Relaxed structures: RbNbF3

A uniaxial stress strained RbNbF3 along [110]. Positive strain is tensile. The atoms and the rest of the lattice relaxed, so that the only stress is the imposed one.

RbNbF3 (Pm-3m), relaxed in PBE (GPAW):
{"group": "Pm-3m", "cell": {"a": 4.356}, "sites": [["F", "3c", 0, 0.5, 0.5], ["Nb", "1b", 0.5, 0.5, 0.5], ["Rb", "1a", 0, 0, 0]]}

RbNbF3 (Pm-3m), -1.2% uniaxial strain along [110], relaxed in PBE (GPAW):
{"group": "Cmmm", "cell": {"a": 6.086, "b": 6.239, "c": 4.354}, "sites": [["F", "2b", 0, 0.5, 0], ["F", "4f", 0.25, 0.25, 0.5], ["Nb", "2c", 0, 0.5, 0.5], ["Rb", "2a", 0, 0, 0]]}

RbNbF3 (Pm-3m), +1.2% uniaxial strain along [110], relaxed in PBE (GPAW):
{"group": "Cmmm", "cell": {"a": 6.086, "b": 6.234, "c": 4.354}, "sites": [["F", "2b", 0, 0.5, 0], ["F", "4f", 0.25, 0.25, 0.5], ["Nb", "2c", 0, 0.5, 0.5], ["Rb", "2a", 0, 0, 0]]}

RbNbF3 (Pm-3m), +2.4% uniaxial strain along [110], relaxed in PBE (GPAW):
{"group": "Cmmm", "cell": {"a": 6.013, "b": 6.308, "c": 4.354}, "sites": [["F", "2b", 0, 0.5, 0], ["F", "4f", 0.25, 0.25, 0.5], ["Nb", "2c", 0, 0.5, 0.5], ["Rb", "2a", 0, 0, 0]]}

RbNbF3 (Pm-3m), +2.4% uniaxial strain along [110], other dimensions held, relaxed in PBE (GPAW):
{"group": "Cmmm", "cell": {"a": 6.16, "b": 6.308, "c": 4.356}, "sites": [["F", "2b", 0, 0.5, 0], ["F", "4f", 0.25, 0.25, 0.5], ["Nb", "2c", 0, 0.5, 0.5], ["Rb", "2a", 0, 0, 0]]}
